Relaxed structures: Mo2SSe2Te

In Mo2SSe2Te, one Te atom in 6 (site 2 of 2) was replaced by P, As or Sb. All runs used one cell of 36 atoms, in which the atoms and the lattice relaxed.

Mo2SSe2Te (P3m1), relaxed in r2SCAN+D3(BJ) (VASP):
{"group": "P3m1", "cell": {"a": 3.323, "c": 26.229}, "sites": [["Mo", "1b", "1/3", "2/3", 0.1295], ["Mo", "1b", "1/3", "2/3", 0.6303], ["Mo", "1c", "2/3", "1/3", 0.3665], ["Mo", "1c", "2/3", "1/3", 0.8671], ["S", "1b", "1/3", "2/3", 0.3103], ["S", "1c", "2/3", "1/3", 0.6873], ["Se", "1b", "1/3", "2/3", 0.8048], ["Se", "1c", "2/3", "1/3", 0.0666], ["Se", "1c", "2/3", "1/3", 0.1925], ["Se", "1c", "2/3", "1/3", 0.5669], ["Te", "1b", "1/3", "2/3", 0.439], ["Te", "1b", "1/3", "2/3", 0.9393]]}

P substituting for Te (site 2 of 2) in Mo2SSe2Te (P3m1), 1 in 6, relaxed in r2SCAN+D3(BJ) (VASP):
{"group": "P31m", "cell": {"a": 5.746, "c": 25.964}, "sites": [["Mo", "1a", 0, 0, 0.1318], ["Mo", "1a", 0, 0, 0.6292], ["Mo", "2b", "1/3", "2/3", 0.1317], ["Mo", "2b", "1/3", "2/3", 0.6287], ["Mo", "3c", 0, 0.3208, 0.3672], ["Mo", "3c", 0, 0.3333, 0.8664], ["P", "1a", 0, 0, 0.4283], ["S", "1a", 0, 0, 0.3085], ["S", "2b", "1/3", "2/3", 0.3137], ["S", "3c", 0, 0.3338, 0.6863], ["Se", "1a", 0, 0, 0.8035], ["Se", "2b", "1/3", "2/3", 0.8036], ["Se", "3c", 0, 0.3317, 0.5647], ["Se", "3c", 0, 0.3332, 0.0681], ["Se", "3c", 0, 0.3338, 0.1953], ["Te", "1a", 0, 0, 0.9395], ["Te", "2b", "1/3", "2/3", 0.4404], ["Te", "2b", "1/3", "2/3", 0.9395]]}

P substituting for Te (site 2 of 2) in Mo2SSe2Te (P3m1), 1 in 6, relaxed in PBE+D3(BJ) (VASP):
{"group": "P31m", "cell": {"a": 5.699, "c": 25.361}, "sites": [["Mo", "1a", 0, 0, 0.1313], ["Mo", "1a", 0, 0, 0.6288], ["Mo", "2b", "1/3", "2/3", 0.1312], ["Mo", "2b", "1/3", "2/3", 0.6282], ["Mo", "3c", 0, 0.3219, 0.3677], ["Mo", "3c", 0, 0.3333, 0.8669], ["P", "1a", 0, 0, 0.4314], ["S", "1a", 0, 0, 0.3076], ["S", "2b", "1/3", "2/3", 0.3122], ["S", "3c", 0, 0.3341, 0.6876], ["Se", "1a", 0, 0, 0.8017], ["Se", "2b", "1/3", "2/3", 0.8017], ["Se", "3c", 0, 0.3308, 0.5619], ["Se", "3c", 0, 0.3332, 0.0653], ["Se", "3c", 0, 0.3339, 0.197], ["Te", "1a", 0, 0, 0.9425], ["Te", "2b", "1/3", "2/3", 0.4432], ["Te", "2b", "1/3", "2/3", 0.9425]]}

As substituting for Te (site 2 of 2) in Mo2SSe2Te (P3m1), 1 in 6, relaxed in r2SCAN+D3(BJ) (VASP):
{"group": "P31m", "cell": {"a": 5.753, "c": 25.969}, "sites": [["As", "1a", 0, 0, 0.4333], ["Mo", "1a", 0, 0, 0.1317], ["Mo", "1a", 0, 0, 0.6293], ["Mo", "2b", "1/3", "2/3", 0.1316], ["Mo", "2b", "1/3", "2/3", 0.629], ["Mo", "3c", 0, 0.3254, 0.366], ["Mo", "3c", 0, 0.3333, 0.8666], ["S", "1a", 0, 0, 0.3094], ["S", "2b", "1/3", "2/3", 0.3124], ["S", "3c", 0, 0.3337, 0.6865], ["Se", "1a", 0, 0, 0.8037], ["Se", "2b", "1/3", "2/3", 0.8037], ["Se", "3c", 0, 0.3322, 0.565], ["Se", "3c", 0, 0.3333, 0.068], ["Se", "3c", 0, 0.3336, 0.1951], ["Te", "1a", 0, 0, 0.9395], ["Te", "2b", "1/3", "2/3", 0.4395], ["Te", "2b", "1/3", "2/3", 0.9395]]}

As substituting for Te (site 2 of 2) in Mo2SSe2Te (P3m1), 1 in 6, relaxed in PBE+D3(BJ) (VASP):
{"group": "P31m", "cell": {"a": 5.707, "c": 25.37}, "sites": [["As", "1a", 0, 0, 0.4367], ["Mo", "1a", 0, 0, 0.131], ["Mo", "1a", 0, 0, 0.629], ["Mo", "2b", "1/3", "2/3", 0.131], ["Mo", "2b", "1/3", "2/3", 0.6286], ["Mo", "3c", 0, 0.3262, 0.3665], ["Mo", "3c", 0, 0.3333, 0.867], ["S", "1a", 0, 0, 0.3084], ["S", "2b", "1/3", "2/3", 0.311], ["S", "3c", 0, 0.3338, 0.6878], ["Se", "1a", 0, 0, 0.8019], ["Se", "2b", "1/3", "2/3", 0.8019], ["Se", "3c", 0, 0.3316, 0.5622], ["Se", "3c", 0, 0.3333, 0.0651], ["Se", "3c", 0, 0.3336, 0.1967], ["Te", "1a", 0, 0, 0.9425], ["Te", "2b", "1/3", "2/3", 0.4424], ["Te", "2b", "1/3", "2/3", 0.9425]]}

Sb substituting for Te (site 2 of 2) in Mo2SSe2Te (P3m1), 1 in 6, spin-polarized, relaxed in r2SCAN+D3(BJ) (VASP):
{"group": "P31m", "cell": {"a": 5.767, "c": 26.048}, "sites": [["Mo", "1a", 0, 0, 0.1308], ["Mo", "1a", 0, 0, 0.6303], ["Mo", "2b", "1/3", "2/3", 0.1308], ["Mo", "2b", "1/3", "2/3", 0.6305], ["Mo", "3c", 0, 0.3313, 0.3638], ["Mo", "3c", 0, 0.3333, 0.8669], ["S", "1a", 0, 0, 0.3098], ["S", "2b", "1/3", "2/3", 0.31], ["S", "3c", 0, 0.3332, 0.6875], ["Sb", "1a", 0, 0, 0.4404], ["Se", "1a", 0, 0, 0.8043], ["Se", "2b", "1/3", "2/3", 0.8043], ["Se", "3c", 0, 0.3333, 0.194], ["Se", "3c", 0, 0.3333, 0.0675], ["Se", "3c", 0, 0.3334, 0.5666], ["Te", "1a", 0, 0, 0.9395], ["Te", "2b", "1/3", "2/3", 0.4377], ["Te", "2b", "1/3", "2/3", 0.9395]]}

Sb substituting for Te (site 2 of 2) in Mo2SSe2Te (P3m1), 1 in 6, spin-polarized, relaxed in PBE+D3(BJ) (VASP):
{"group": "P31m", "cell": {"a": 5.708, "c": 25.507}, "sites": [["Mo", "1a", 0, 0, 0.1298], ["Mo", "1a", 0, 0, 0.6302], ["Mo", "2b", "1/3", "2/3", 0.1298], ["Mo", "2b", "1/3", "2/3", 0.6304], ["Mo", "3c", 0, 0.331, 0.3647], ["Mo", "3c", 0, 0.3333, 0.8671], ["S", "1a", 0, 0, 0.308], ["S", "2b", "1/3", "2/3", 0.3083], ["S", "3c", 0, 0.3332, 0.6891], ["Sb", "1a", 0, 0, 0.4448], ["Se", "1a", 0, 0, 0.8025], ["Se", "2b", "1/3", "2/3", 0.8025], ["Se", "3c", 0, 0.3333, 0.5642], ["Se", "3c", 0, 0.3333, 0.1952], ["Se", "3c", 0, 0.3333, 0.0644], ["Te", "1a", 0, 0, 0.9423], ["Te", "2b", "1/3", "2/3", 0.441], ["Te", "2b", "1/3", "2/3", 0.9423]]}
